Relaxed structures: In3GaSe4

In In3GaSe4, every Se atom was replaced by S or Te. Each began in the structure of In3GaSe4, and the atoms and the lattice relaxed within its symmetry.

In3GaSe4 (P3m1), relaxed in r2SCAN+D4 (VASP):
{"group": "P3m1", "cell": {"a": 3.957, "c": 16.798}, "sites": [["Ga", "1b", "1/3", "2/3", 0.0834], ["In", "1a", 0, 0, 0.4151], ["In", "1a", 0, 0, 0.5809], ["In", "1b", "1/3", "2/3", 0.9275], ["Se", "1b", "1/3", "2/3", 0.3375], ["Se", "1b", "1/3", "2/3", 0.6584], ["Se", "1c", "2/3", "1/3", 0.1473], ["Se", "1c", "2/3", "1/3", 0.85]]}

In3GaS4 (P3m1), relaxed in r2SCAN+D3(BJ) (VASP):
{"group": "P3m1", "cell": {"a": 3.792, "c": 16.123}, "sites": [["Ga", "1b", "1/3", "2/3", 0.0861], ["In", "1a", 0, 0, 0.4124], ["In", "1a", 0, 0, 0.5852], ["In", "1b", "1/3", "2/3", 0.9237], ["S", "1b", "1/3", "2/3", 0.3371], ["S", "1b", "1/3", "2/3", 0.6602], ["S", "1c", "2/3", "1/3", 0.1466], ["S", "1c", "2/3", "1/3", 0.8486]]}

In3GaS4 (P3m1), relaxed in rev-vdW-DF2 (VASP):
{"group": "P3m1", "cell": {"a": 3.817, "c": 16.059}, "sites": [["Ga", "1b", "1/3", "2/3", 0.0869], ["In", "1a", 0, 0, 0.4117], ["In", "1a", 0, 0, 0.5861], ["In", "1b", "1/3", "2/3", 0.9227], ["S", "1b", "1/3", "2/3", 0.3348], ["S", "1b", "1/3", "2/3", 0.6628], ["S", "1c", "2/3", "1/3", 0.149], ["S", "1c", "2/3", "1/3", 0.846]]}

In3GaS4 (P3m1), relaxed in r2SCAN+D4 (VASP):
{"group": "P3m1", "cell": {"a": 3.796, "c": 16.203}, "sites": [["Ga", "1b", "1/3", "2/3", 0.0858], ["In", "1a", 0, 0, 0.4127], ["In", "1a", 0, 0, 0.5848], ["In", "1b", "1/3", "2/3", 0.9241], ["S", "1b", "1/3", "2/3", 0.3378], ["S", "1b", "1/3", "2/3", 0.6594], ["S", "1c", "2/3", "1/3", 0.1459], ["S", "1c", "2/3", "1/3", 0.8495]]}

In3GaTe4 (P3m1), relaxed in r2SCAN+D3(BJ) (VASP):
{"group": "P3m1", "cell": {"a": 4.252, "c": 17.647}, "sites": [["Ga", "1b", "1/3", "2/3", 0.0784], ["In", "1a", 0, 0, 0.4201], ["In", "1a", 0, 0, 0.5774], ["In", "1b", "1/3", "2/3", 0.9305], ["Te", "1b", "1/3", "2/3", 0.3401], ["Te", "1b", "1/3", "2/3", 0.6574], ["Te", "1c", "2/3", "1/3", 0.1456], ["Te", "1c", "2/3", "1/3", 0.8507]]}

In3GaTe4 (P3m1), relaxed in rev-vdW-DF2 (VASP):
{"group": "P3m1", "cell": {"a": 4.293, "c": 17.386}, "sites": [["Ga", "1b", "1/3", "2/3", 0.0802], ["In", "1a", 0, 0, 0.4184], ["In", "1a", 0, 0, 0.5794], ["In", "1b", "1/3", "2/3", 0.9285], ["Te", "1b", "1/3", "2/3", 0.3363], ["Te", "1b", "1/3", "2/3", 0.6614], ["Te", "1c", "2/3", "1/3", 0.1494], ["Te", "1c", "2/3", "1/3", 0.8465]]}

In3GaTe4 (P3m1), relaxed in r2SCAN+D4 (VASP):
{"group": "P3m1", "cell": {"a": 4.258, "c": 17.746}, "sites": [["Ga", "1b", "1/3", "2/3", 0.0781], ["In", "1a", 0, 0, 0.4203], ["In", "1a", 0, 0, 0.577], ["In", "1b", "1/3", "2/3", 0.9308], ["Te", "1b", "1/3", "2/3", 0.3408], ["Te", "1b", "1/3", "2/3", 0.6564], ["Te", "1c", "2/3", "1/3", 0.1449], ["Te", "1c", "2/3", "1/3", 0.8516]]}

In3GaS4 (P3m1), held on the lattice of In3GaSe4, relaxed in r2SCAN+D3(BJ) (VASP):
{"group": "P3m1", "cell": {"a": 3.951, "c": 16.721}, "sites": [["Ga", "1b", "1/3", "2/3", 0.0816], ["In", "1a", 0, 0, 0.4165], ["In", "1a", 0, 0, 0.5846], ["In", "1b", "1/3", "2/3", 0.9237], ["S", "1b", "1/3", "2/3", 0.3487], ["S", "1b", "1/3", "2/3", 0.6522], ["S", "1c", "2/3", "1/3", 0.1362], ["S", "1c", "2/3", "1/3", 0.8565]]}

In3GaS4 (P3m1), held on the lattice of In3GaSe4, relaxed in rev-vdW-DF2 (VASP):
{"group": "P3m1", "cell": {"a": 3.987, "c": 16.62}, "sites": [["Ga", "1b", "1/3", "2/3", 0.083], ["In", "1a", 0, 0, 0.4151], ["In", "1a", 0, 0, 0.5856], ["In", "1b", "1/3", "2/3", 0.9226], ["S", "1b", "1/3", "2/3", 0.346], ["S", "1b", "1/3", "2/3", 0.6546], ["S", "1c", "2/3", "1/3", 0.139], ["S", "1c", "2/3", "1/3", 0.8539]]}

In3GaS4 (P3m1), held on the lattice of In3GaSe4, relaxed in r2SCAN+D4 (VASP):
{"group": "P3m1", "cell": {"a": 3.957, "c": 16.796}, "sites": [["Ga", "1b", "1/3", "2/3", 0.0808], ["In", "1a", 0, 0, 0.4171], ["In", "1a", 0, 0, 0.5846], ["In", "1b", "1/3", "2/3", 0.9238], ["S", "1b", "1/3", "2/3", 0.3499], ["S", "1b", "1/3", "2/3", 0.6517], ["S", "1c", "2/3", "1/3", 0.1351], ["S", "1c", "2/3", "1/3", 0.8571]]}
